Relaxed structures: SrTe

Biaxial strain was applied to SrTe in the (111) plane. Positive strain is tensile. The atoms and the rest of the lattice relaxed, so that the only stress is the imposed one.

SrTe (Fm-3m), -1.2% biaxial strain in the (111) plane, relaxed in PBEsol:
{"group": "R-3m", "cell": {"a": 4.616, "c": 11.57}, "sites": [["Sr", "3a", 0, 0, 0], ["Te", "3b", 0, 0, 0.5]]}

SrTe (Fm-3m), -2.4% biaxial strain in the (111) plane, relaxed in PBEsol:
{"group": "R-3m", "cell": {"a": 4.56, "c": 11.697}, "sites": [["Sr", "3a", 0, 0, 0], ["Te", "3b", 0, 0, 0.5]]}

SrTe (Fm-3m), -3.6% biaxial strain in the (111) plane, relaxed in PBEsol:
{"group": "R-3m", "cell": {"a": 4.504, "c": 11.822}, "sites": [["Sr", "3a", 0, 0, 0], ["Te", "3b", 0, 0, 0.5]]}

SrTe (Fm-3m), -3.6% biaxial strain in the (111) plane, other dimensions held, relaxed in PBEsol:
{"group": "R-3m", "cell": {"a": 4.504, "c": 11.443}, "sites": [["Sr", "3a", 0, 0, 0], ["Te", "3b", 0, 0, 0.5]]}
